Crystal record: MoPtSe2Te2 (P-3m1)

This crystal was derived from HfPtSe2Te2 (P-3m1; itself made from PtSe2 by substitution) by replacing Hf by Mo.

How was it computed?
We optimised the atoms and lattice with plane-wave r2SCAN+rVV10 in VASP, keeping the symmetry. We then ran RPA@r2SCAN (VASP) on the result. For comparison we relaxed it with rev-vdW-DF2 (VASP).

Computing times, on virtual CPUs of a shared Intel Xeon server
Method | k-points | One run
r2SCAN+rVV10 (VASP) | 10×10×3 | not given
rev-vdW-DF2 (VASP) | 10×10×3 | not given
v2-sregTM (VASP) | 10×10×3 | not given
HSE06 (VASP) | 10×10×4 | not given
HSE12 (VASP) | 6×6×2 | not given
RPA@r2SCAN (VASP) | n/a | not given
PBEsol+DMFT (w2dynamics) | 10×10×4 | 7.1 min on 8 CPUs
One run is the wall time to compute the 6-atom cell from scratch, at fixed geometry with those k-points, plus any analysis of its bands, orbitals and charges, which differs between methods. HSE06 (VASP) takes its exact exchange from every second k-point along each axis. The RPA's time for a cell covers about twenty starts of its program, on the primitive cell and several k-meshes, which count as one run. DMFT's k-points and times are for primitive cells, which can have fewer atoms, and one run covers its bands and all the iterations of its loop.

A machine-learned potential finds that this structure, once disturbed, distorts and gains at least 80 meV per atom. The RPA's numerical error is about 5 meV per atom in a crystal with a clear gap and 15 in one without, or at times three times that, so it doesn't resolve smaller differences.

Where are the atoms?
The crystal is trigonal (P-3m1). Its primitive cell in POSCAR format:
MoPtSe2Te2
1.0
3.6446 0 0
-1.8223 3.1563 0
0 0 12.5311
Se Te Mo Pt
2 2 1 1
Direct
0.6667 0.3333 0.3921
0.3333 0.6667 0.6079
0.3333 0.6667 0.1414
0.6667 0.3333 0.8586
0 0 0
0 0 0.5

Pt has 6 Se at 2.50 Å.

What does the calculation predict?
Property | Method and value
Formation energy (eV/atom) | r2SCAN+rVV10 gives −0.265, rev-vdW-DF2 gives −0.206, RPA@r2SCAN gives −0.263
Volume per atom (Å³) | r2SCAN+rVV10 gives 24.03, rev-vdW-DF2 gives 23.31

It has no band gap in r2SCAN+rVV10. It has none in HSE06 either. Dynamical mean-field theory (PBEsol+DMFT in w2dynamics; U = 3.2 eV and J = 0.53 eV on Mo d; a static U of 3 eV on Se p and 2 eV on Te p) describes the paramagnet at 600 K. Such results depend on U and J, and some true Mott insulators stay metals. The paramagnet is a Fermi liquid. It has a mass enhancement of 1.2 and no large unscreened d moment.